Relaxed structures: NiFe

Films of NiFe with (110) faces were cut to different thicknesses. Each has the bulk's composition, and bare surfaces. Indices refer to the conventional cell of the ordered crystal (P4/mmm). On the cubic axes of the simpler crystal in which Fe and Ni aren't told apart, (110) is of the type {100}. The in-plane lattice was held at the bulk's, and all atoms relaxed.

The (110) surface of NiFe (P4/mmm), 10.7 Å film, spin-polarized, relaxed in PBE (Quantum ESPRESSO):
12
Lattice="3.5762 0 0 0 3.5552 0 0 0 21.8949" pbc="T T F"
Fe 0 1.778 6.511
Ni 1.788 0 6.561
Fe 0 0 8.266
Ni 1.788 1.778 8.273
Ni 1.788 0 10.058
Fe 0 1.778 10.053
Fe 0 0 11.842
Ni 1.788 1.778 11.837
Ni 1.788 0 13.622
Fe 0 1.778 13.629
Ni 1.788 1.778 15.333
Fe 0 0 15.384
